BaSrZr2O6 (Amm2)

The starting structure is that of BaTiO3 (Amm2), with half of the Ba replaced by Sr and Ti replaced by Zr in one ordered arrangement.

Method
The geometry is from PBEsol (VASP, 520 eV cutoff) under symmetry constraints. Single-point runs followed with the hybrid HSE06@PBE (GPAW).

Computing times, on virtual CPUs of a shared server
Method | k-points | One run
PBEsol (VASP) | 3×7×7 | not given
r2SCAN (Quantum ESPRESSO) | 3×7×7 | 4 min on 8 CPUs
HSE06@PBE (GPAW) | 2×4×4 | not given
One run is the wall time to compute the 10-atom cell from scratch, at fixed geometry with those k-points, plus any analysis of its bands, orbitals and charges, which differs between methods.

A machine-learned potential finds that this structure, once disturbed, distorts and gains at least 12 meV per atom.

Structure
The crystal is orthorhombic (Amm2). Its primitive cell in JSON:
{"lattice_angstrom": [[8.3176, 0.0, 0.0], [0.0, 2.9418, 2.949], [0.0, -2.9418, 2.949]], "species": ["O", "O", "O", "O", "O", "O", "Sr", "Zr", "Zr", "Ba"], "fractional": [[0.2563, 0.9944, 0.4875], [0.2563, 0.4875, 0.9944], [0.0, 0.4922, 0.4922], [0.7437, 0.9944, 0.4875], [0.7437, 0.4875, 0.9944], [0.5, 0.4812, 0.4812], [0.5, 0.0226, 0.0226], [0.2531, 0.4998, 0.4998], [0.7469, 0.4998, 0.4998], [0.0, 0.0004, 0.0004]]}

Stability
At 0 K, PBEsol finds it unstable, with imaginary vibration at the zone centre (down to 30i cm⁻¹), though local-orbital PBE in the program CP2K finds no imaginary vibration at the zone centre. In PBEsol another structure, of space group Cmmm, lies 3 meV/atom lower.

Properties
Method | Band gap (eV) | Formation energy (eV/atom) | Volume per atom (Å³) | Harmonic-mean electron mass (m_e)
PBEsol | 3.21 | −3.380 | 14.43 | 0.510
HSE06@PBE | 5.15 | n/a | n/a | n/a

In PBEsol the gap is indirect; the valence edge is mainly O p; the conduction edge is mainly Zr d.

Experiment
A sample of this composition has been made, with a cell that fits Imma (Rout, 2006).